Crystal record: Sr2Pt4SnGeSi2 (P-4m2)

Sr2Pt4SnGeSi2 was modelled from SrPt2GeSi (P4/nmm) by making a 1 + 1 superlattice of Ge and Sn (100) planes (on the ordered crystal's own axes).

How was it computed?
The geometry is from r2SCAN (VASP, 500 eV cutoff) under symmetry constraints. Single-point runs followed with the hybrid HSE06 (VASP). Values from the machine-learned potential PET-MAD-S 1.6 follow a separate relaxation.

Computing times, on virtual CPUs of a shared AMD EPYC server
Method | k-points | One run
r2SCAN (VASP) | 8×8×3 | not given
r2SCAN (GPAW) | 8×8×3 | 3.3 min on 8 CPUs
MN15-L (VASP) | 8×8×3 | not given
LAK (VASP) | 8×8×3 | not given
HSE06 (VASP) | 8×8×4 | not given
PET-MAD-S 1.6 | n/a | under 1 s on 1 CPU
One run is the wall time to compute the 10-atom cell from scratch, at fixed geometry with those k-points, plus any analysis of its bands, orbitals and charges, which differs between methods. HSE06 (VASP) takes its exact exchange from every second k-point along each axis.

A machine-learned potential finds that this structure, once disturbed, distorts and gains at least 6 meV per atom. HSE06 tends to make a metal's bands too wide and its moments too large, so a GGA is often nearer to measurement. The density of states is a broadened average over interpolated bands, and can be 20% or more from the value at the Fermi level itself.

Where are the atoms?
{"space_group": "P-4m2 (No. 115)", "abc_angstrom": [4.387, 4.387, 10.269], "angles": [90, 90, 90], "sites": [["Si", "2g", 0.5, 0, 0.1153], ["Sn", "1d", 0, 0, 0.5], ["Ge", "1c", 0.5, 0.5, 0.5], ["Sr", "2g", 0, 0.5, 0.2434], ["Pt", "1a", 0, 0, 0], ["Pt", "1b", 0.5, 0.5, 0], ["Pt", "2g", 0.5, 0, 0.3488]]}

What is known of its stability?
At 0 K, PET-MAD-S 1.6 finds it unstable, with imaginary vibration in a supercell of 40 atoms (down to 40i cm⁻¹).

What does the calculation predict?
Method | Formation energy (eV/atom) | Volume per atom (Å³) | Bulk modulus (GPa) | Density of states within 0.4 eV of E_F (states/eV per atom)
r2SCAN | −0.916 | 19.76 | n/a | 0.43
HSE06 | n/a | n/a | n/a | 0.36
PET-MAD-S 1.6 | −0.913 | 19.79 | 112 | n/a

It has no band gap in r2SCAN. It has none in HSE06 either.